Relaxed structures: InAl3As4

One point defect at a time was put into InAl3As4: Al vacancy (site 2 of 2); As vacancy (next to 2 Al and 2 In); Al-on-As antisite (next to 2 Al and 2 In). The perfect cell has 32 atoms. Its lattice was held, and the atoms relaxed.

A neutral Al vacancy (site 2 of 2) in InAl3As4 (P-4m2), 32-atom cell, spin-polarized, relaxed in PBE (VASP):
{"group": "I-4m2", "cell": {"a": 8.26, "c": 23.374}, "sites": [["Al", "2b", 0, 0, 0.5], ["Al", "4f", 0, 0.5, 0.5016], ["Al", "16j", 0.2457, 0.2488, 0.1185], ["As", "8i", 0, 0.2486, 0.0561], ["As", "8i", 0, 0.2489, 0.5608], ["As", "8i", 0, 0.249, 0.8207], ["As", "8i", 0, 0.2518, 0.3212], ["In", "2c", 0, 0.5, 0.25], ["In", "2d", 0, 0.5, 0.75], ["In", "4e", 0, 0, 0.2507]]}

A neutral As vacancy (next to 2 Al and 2 In) in InAl3As4 (P-4m2), 32-atom cell, spin-polarized, relaxed in PBE (VASP):
{"group": "Imm2", "cell": {"a": 8.26, "b": 8.26, "c": 23.374}, "sites": [["Al", "4c", 0.2453, 0, 0.5009], ["Al", "4c", 0.2479, 0.5, 0.4982], ["Al", "4d", 0, 0.2506, 0.1203], ["Al", "4d", 0, 0.2548, 0.8764], ["Al", "4d", 0, 0.2571, 0.6234], ["Al", "4d", 0, 0.2672, 0.3794], ["As", "2a", 0, 0, 0.0581], ["As", "2a", 0, 0, 0.564], ["As", "2a", 0, 0, 0.8191], ["As", "2b", 0, 0.5, 0.059], ["As", "2b", 0, 0.5, 0.3139], ["As", "2b", 0, 0.5, 0.5593], ["As", "2b", 0, 0.5, 0.8158], ["As", "8e", 0.2459, 0.2363, 0.1816], ["As", "8e", 0.2498, 0.2464, 0.4379], ["In", "4c", 0.2021, 0, 0.2631], ["In", "4c", 0.2433, 0, 0.7447]]}

A neutral Al-on-As antisite (next to 2 Al and 2 In) in InAl3As4 (P-4m2), 32-atom cell, spin-polarized, relaxed in PBE (VASP):
32
Lattice="0 8.2601 0 -8.2601 0 0 4.13 -4.13 11.6868" pbc="T T T"
As -4.13 2.065 1.615
As -4.13 6.195 1.643
As 0 6.195 1.622
Al 0 2.065 1.734
Al -6.189 6.195 3.021
Al -2.072 6.195 3.021
Al -6.106 2.065 3.122
Al -2.154 2.065 3.122
As -6.169 -0.031 4.462
As -2.091 -0.031 4.462
As -6.169 4.161 4.462
As -2.091 4.161 4.462
Al 0 -0.009 5.823
Al 0 4.139 5.823
Al -4.13 -0.037 5.894
Al -4.13 4.167 5.894
As 0 -2.065 7.233
As -4.13 2.065 7.238
As 0 2.065 7.188
As -4.13 -2.065 7.324
Al -2.044 2.065 8.608
Al 2.044 2.065 8.608
Al -2.036 -2.065 8.669
Al 2.036 -2.065 8.669
As -2.041 0.023 10.011
As 2.041 0.023 10.011
As -2.041 4.107 10.011
As 2.041 4.107 10.011
In -4.13 -4.088 11.619
In -4.13 -0.042 11.619
In 0 0.016 11.68
In 0 4.114 11.68
